Relaxed structures: LuScHfO5

In LuScHfO5, one O atom in 20 (site 2 of 5) was replaced by N or Cl. All runs used one cell of 32 atoms, in which the atoms and the lattice relaxed.

N substituting for O (site 2 of 5) in LuScHfO5 (Cmc21), 1 in 20, spin-polarized, relaxed in HSE06:
32
Lattice="1.9965 5.2914 0.0016 -7.9861 0.0001 0 3.993 0.0033 10.773" pbc="T T T"
Hf -3.994 3.868 0.65
O -5.989 3.285 0.738
O -1.997 3.285 0.735
Hf 0.001 3.863 0.657
O -5.989 0.493 1.189
O -1.997 0.493 1.19
O -3.993 2.947 2.642
O 0 2.945 2.639
Lu -5.985 2.02 2.704
Lu -2.001 2.024 2.706
O -5.985 0.484 4.208
O -2.002 0.487 4.205
O -1.991 3.173 4.675
O 1.991 3.163 4.661
Sc -3.998 3.84 4.736
Sc 0.005 3.842 4.719
Hf -1.947 1.406 6.037
Hf 1.947 1.409 6.033
N -3.993 1.944 6.116
O 0 2.07 6.136
O 0.09 4.789 6.579
O 3.902 4.796 6.587
O 2.006 2.338 8.044
O -2.006 2.357 8.036
Lu 0.006 3.284 8.101
Lu 3.987 3.302 8.105
O -0.006 4.818 9.593
O 3.998 4.812 9.592
Sc -2 1.457 10.109
Sc 2 1.457 10.111
O 0.001 2.13 10.076
O 3.992 2.133 10.084

N substituting for O (site 2 of 5) in LuScHfO5 (Cmc21), 1 in 20, spin-polarized, relaxed in PBEsol:
32
Lattice="1.9861 5.2679 -0.0035 -7.9452 0.0003 0.0002 3.9724 -0.0071 10.7053" pbc="T T T"
Hf -3.973 3.847 0.641
Hf 0 3.833 0.646
O -5.957 3.263 0.732
O -1.988 3.26 0.726
O -5.957 0.489 1.193
O -1.988 0.483 1.181
O -3.972 2.931 2.626
O -0.001 2.919 2.619
Lu -5.951 2.019 2.687
Lu -1.994 2.018 2.684
O -5.931 0.48 4.175
O -2.011 0.479 4.164
O -1.979 3.159 4.632
O 1.979 3.162 4.624
Sc -3.974 3.809 4.719
Sc 0 3.817 4.691
Hf -1.959 1.404 5.995
Hf 1.959 1.412 5.993
N -3.971 1.985 6.099
O -0.001 2.056 6.093
O 0.069 4.766 6.544
O 3.898 4.784 6.564
O -1.991 2.34 7.997
O 1.99 2.331 8.005
Lu 0.003 3.25 8.043
Lu 3.969 3.255 8.03
O -0.007 4.784 9.519
O 3.979 4.767 9.51
Sc -1.989 1.438 10.044
Sc 1.989 1.438 10.04
O 0.001 2.1 10.005
O 3.971 2.101 10.011

N substituting for O (site 2 of 5) in LuScHfO5 (Cmc21), 1 in 20, spin-polarized, relaxed in r2SCAN:
32
Lattice="1.9942 5.2852 -0.0007 -7.9776 0.0003 0.0001 3.9887 -0.0014 10.7523" pbc="T T T"
Hf -3.99 3.863 0.648
O -5.982 3.283 0.736
O -1.996 3.282 0.732
Hf 0 3.855 0.654
O -5.983 0.491 1.196
O -1.995 0.488 1.192
O -3.988 2.939 2.636
O -0.001 2.932 2.631
Lu -5.977 2.022 2.698
Lu -2 2.025 2.698
O -5.963 0.485 4.196
O -2.013 0.488 4.19
O 1.988 3.166 4.647
O -1.987 3.172 4.661
Sc -3.992 3.829 4.727
Sc 0.003 3.834 4.707
Hf -1.953 1.405 6.027
Hf 1.953 1.408 6.023
N -3.988 1.954 6.119
O 0 2.06 6.123
O 0.089 4.784 6.574
O 3.897 4.793 6.586
O 2.002 2.34 8.032
O -2.002 2.358 8.024
Lu 0.006 3.271 8.082
Lu 3.983 3.283 8.079
O -0.006 4.805 9.566
O 3.994 4.793 9.561
Sc 1.997 1.45 10.085
Sc -1.997 1.451 10.085
O 0.001 2.117 10.053
O 3.988 2.119 10.059
